Relaxed structures: YInO3

In YInO3, one In atom in 6 was replaced by Ni, Te or Au. All runs used one cell of 30 atoms, in which the atoms and the lattice relaxed.

Ni substituting for In in YInO3 (P63cm), 1 in 6, spin-polarized, relaxed in r2SCAN:
30
Lattice="6.2376 0 0.0299 -3.1188 5.4028 -0.015 0.0574 0 12.2007" pbc="T T T"
Y 3.061 1.762 0.439
Y -0.057 3.641 0.424
O 1.866 0 1.228
O 5.252 1.668 1.203
O 2.133 3.735 1.188
O 3.047 1.672 2.945
O -0.072 3.731 2.93
In 2.085 3.607 3.24
Ni 2.114 0 3.308
In 5.204 1.796 3.255
O 0.165 0 3.568
O 2.331 0 5.21
O -1.068 1.94 5.271
O 2.051 3.463 5.286
Y 0.082 0 5.984
Y 0.058 3.609 6.449
Y 3.177 1.794 6.464
O 4.384 0 7.245
O 1.013 1.651 7.227
O -2.106 3.752 7.212
O 3.167 1.8 8.986
O 0.048 3.603 8.971
In 1.086 1.804 9.343
In -2.033 3.598 9.328
In 4.208 0 9.357
O 0.047 0 9.722
O 4.013 0 11.436
O 1.161 1.957 11.42
O 4.28 3.445 11.435
Y 0.061 0 12.172

Ni substituting for In in YInO3 (P63cm), 1 in 6, spin-polarized, relaxed in PBEsol (doubtful):
30
Lattice="6.2605 0 0.0212 -3.1303 5.3745 -0.0106 0.0413 0 12.051" pbc="T T T"
Y -0.026 3.606 0.442
Y 3.104 1.768 0.453
O 2.161 3.709 1.146
O 5.291 1.665 1.157
O 1.851 0 1.311
O 3.104 1.657 2.889
O -0.027 3.717 2.878
Ni 2.065 0 3.184
In -1.037 1.802 3.195
In 2.093 3.573 3.206
O 0.11 0 3.544
O 2.294 0 5.055
O -1.081 1.94 5.237
O 2.049 3.435 5.248
Y 0.068 0 5.892
Y 0.041 3.59 6.343
Y 3.171 1.785 6.354
O 4.363 0 7.125
O 1.012 1.633 7.123
O -2.118 3.742 7.113
O 3.161 1.798 8.865
O 0.03 3.577 8.855
In 4.199 0 9.234
In 1.08 1.788 9.229
In -2.05 3.586 9.219
O 6.271 0 9.652
O 4.003 0 11.324
O 1.179 1.922 11.312
O -1.951 3.453 11.301
Y 6.293 0 12.053

Ni substituting for In in YInO3 (P63cm), 1 in 6, spin-polarized, relaxed in r2SCAN+rVV10:
30
Lattice="6.2189 0 0.0308 -3.1094 5.3851 -0.0154 0.059 0 12.1768" pbc="T T T"
Y 3.053 1.758 0.44
Y -0.057 3.627 0.424
O 1.855 0 1.229
O 5.237 1.66 1.2
O 2.127 3.725 1.185
O 3.039 1.667 2.938
O -0.071 3.718 2.923
In 5.189 1.79 3.249
In 2.08 3.595 3.234
Ni 2.108 0 3.303
O 0.165 0 3.561
O 2.329 0 5.2
O -1.064 1.937 5.261
O 2.046 3.448 5.276
Y 0.083 0 5.97
Y 0.059 3.598 6.437
Y 3.168 1.787 6.453
O 4.377 0 7.232
O 1.009 1.643 7.214
O -2.1 3.742 7.198
O 3.158 1.793 8.966
O 0.049 3.592 8.95
In 4.196 0 9.34
In 1.083 1.799 9.325
In -2.026 3.587 9.309
O 0.048 0 9.707
O 4 0 11.414
O 1.16 1.955 11.398
O 4.27 3.43 11.413
Y 0.06 0 12.144

Te substituting for In in YInO3 (P63cm), 1 in 6, spin-polarized, relaxed in r2SCAN:
30
Lattice="6.3505 0.0466 -0.027 -3.1355 5.419 -0.0001 -0.0528 -0.0313 12.2818" pbc="T T T"
Y 3.241 1.871 0.327
Y 0.053 3.634 0.406
O 1.947 0.09 1.125
O -0.92 1.664 1.129
O 2.252 3.776 1.145
O 3.355 1.799 2.882
O -0.027 3.683 2.892
Te 1.908 0.317 3.246
In -0.925 1.8 3.271
In 2.042 3.506 3.263
O 2.999 5.294 3.721
O 2.22 0.063 5.302
O 5.179 1.993 5.344
O 1.971 3.398 5.379
Y 3.108 5.426 6.087
Y 3.137 1.836 6.542
Y -0.029 3.576 6.513
O 0.926 1.628 7.321
O 4.13 3.791 7.276
O 1.194 5.415 7.281
O -0.035 3.624 9.044
O 3.139 1.841 9.057
In 4.173 0.007 9.388
In 1.021 1.805 9.404
In -2.13 3.604 9.406
O 6.279 0.038 9.764
O 1.125 1.965 11.466
O -2.024 3.45 11.487
O 0.875 5.415 11.469
Y 6.287 0.023 12.18

Te substituting for In in YInO3 (P63cm), 1 in 6, spin-polarized, relaxed in PBEsol:
30
Lattice="6.3204 0.0436 -0.0235 -3.123 5.3978 -0.0082 -0.0458 -0.0456 12.2455" pbc="T T T"
Y 3.221 1.868 0.343
Y 0.047 3.626 0.39
O 1.926 0.085 1.118
O -0.901 1.673 1.116
O 2.221 3.768 1.132
O 3.36 1.8 2.834
O -0.065 3.732 2.901
Te 1.911 0.29 3.239
In -0.899 1.795 3.26
In 2.017 3.47 3.251
O 3.014 5.248 3.7
O 2.213 0.038 5.304
O 5.159 1.96 5.335
O 1.967 3.376 5.369
Y 3.1 5.385 6.062
Y 3.126 1.81 6.523
Y -0.025 3.547 6.497
O 4.112 3.758 7.246
O 1.194 5.377 7.247
O 0.924 1.608 7.29
O 3.127 1.818 9.002
O -0.033 3.596 8.995
In 4.158 -0.005 9.364
In 1.02 1.784 9.377
In -2.12 3.576 9.375
O 6.254 0.022 9.76
O 3.993 -0.009 11.448
O 1.129 1.947 11.438
O -2.016 3.421 11.459
Y 6.26 0.01 12.149

Te substituting for In in YInO3 (P63cm), 1 in 6, spin-polarized, relaxed in r2SCAN+rVV10:
30
Lattice="6.329 0.0466 -0.0279 -3.1247 5.3976 -0.0021 -0.0545 -0.0369 12.2571" pbc="T T T"
Y 3.231 1.866 0.33
Y 0.053 3.624 0.401
O 1.938 0.09 1.121
O -0.908 1.663 1.129
O 2.243 3.766 1.144
O 3.35 1.784 2.868
O -0.043 3.698 2.897
Te 1.899 0.31 3.238
In -0.916 1.795 3.265
In 2.029 3.482 3.255
O 2.987 5.265 3.71
O 2.215 0.053 5.288
O 5.156 1.982 5.33
O 1.962 3.377 5.366
Y 3.096 5.397 6.067
Y 3.126 1.823 6.527
Y -0.031 3.557 6.499
O 0.921 1.612 7.303
O 4.114 3.774 7.259
O 1.192 5.387 7.263
O 3.127 1.83 9.033
O -0.036 3.604 9.023
In 4.159 0.003 9.368
In 1.017 1.792 9.384
In -2.124 3.585 9.386
O 6.256 0.033 9.746
O 1.124 1.955 11.442
O 0.869 5.391 11.444
O -2.017 3.43 11.464
Y 6.266 0.02 12.153

Au substituting for In in YInO3 (P63cm), 1 in 6, relaxed in r2SCAN:
30
Lattice="6.3298 0 -0.0095 -3.1649 5.4542 0.0048 -0.0187 0 12.1689" pbc="T T T"
Y 3.192 1.832 0.398
Y 0.027 3.623 0.403
O -0.947 1.661 1.12
O 2.218 3.793 1.115
O 1.914 0 1.223
O 3.239 1.867 2.832
O 0.075 3.587 2.837
Au 2.032 0 3.223
In -1.034 1.842 3.227
In 2.131 3.613 3.222
O 6.252 0 3.649
O 2.243 0 5.219
O 5.167 1.982 5.3
O 2.002 3.472 5.304
Y 6.293 0 6.015
Y 3.15 1.836 6.437
Y -0.015 3.619 6.441
O 4.339 0 7.2
O 0.962 1.657 7.22
O -2.203 3.797 7.225
O 3.15 1.829 8.964
O -0.015 3.626 8.969
In 4.186 0 9.305
In 1.045 1.813 9.316
In -2.119 3.641 9.321
O 6.291 0 9.682
O 3.997 0 11.383
O 1.156 1.953 11.39
O -2.009 3.501 11.394
Y 6.299 0 12.101

Au substituting for In in YInO3 (P63cm), 1 in 6, relaxed in PBEsol:
30
Lattice="6.3066 0 -0.0083 -3.1533 5.4362 0.0042 -0.0164 0 12.1215" pbc="T T T"
Y 3.178 1.824 0.4
Y 0.025 3.612 0.404
O -0.945 1.657 1.109
O 2.208 3.78 1.105
O 1.907 0 1.215
O 3.221 1.853 2.806
O 0.068 3.583 2.81
Au 2.032 0 3.211
In -1.031 1.835 3.218
In 2.123 3.601 3.213
O 6.235 0 3.649
O 2.24 0 5.203
O 5.149 1.976 5.29
O 1.996 3.461 5.294
Y 6.274 0 5.993
Y 3.14 1.828 6.415
Y -0.013 3.608 6.419
O 4.327 0 7.165
O 0.959 1.651 7.184
O -2.194 3.785 7.188
O 3.14 1.822 8.908
O -0.013 3.614 8.912
In 4.173 0 9.271
In 1.043 1.807 9.282
In -2.11 3.629 9.286
O 6.27 0 9.666
O 3.984 0 11.35
O 1.154 1.948 11.356
O -1.999 3.488 11.36
Y 6.279 0 12.06

Au substituting for In in YInO3 (P63cm), 1 in 6, relaxed in r2SCAN+rVV10:
30
Lattice="6.3105 0 -0.01 -3.1553 5.4352 0.005 -0.0195 0 12.145" pbc="T T T"
Y 3.182 1.824 0.398
Y 0.027 3.611 0.403
O -0.941 1.653 1.119
O 2.214 3.782 1.114
O 1.905 0 1.22
O 3.23 1.856 2.825
O 0.075 3.579 2.83
Au 2.024 0 3.217
In -1.029 1.837 3.221
In 2.126 3.598 3.216
O 6.233 0 3.642
O 2.238 0 5.21
O 5.149 1.978 5.289
O 1.993 3.458 5.294
Y 6.273 0 6.001
Y 3.139 1.828 6.424
Y -0.016 3.607 6.429
O 4.328 0 7.186
O 0.957 1.649 7.206
O -2.199 3.786 7.211
O 3.139 1.822 8.944
O -0.016 3.613 8.949
In 4.173 0 9.287
In 1.042 1.807 9.298
In -2.114 3.628 9.303
O 6.271 0 9.664
O 3.982 0 11.361
O 1.154 1.949 11.368
O -2.001 3.486 11.373
Y 6.28 0 12.074
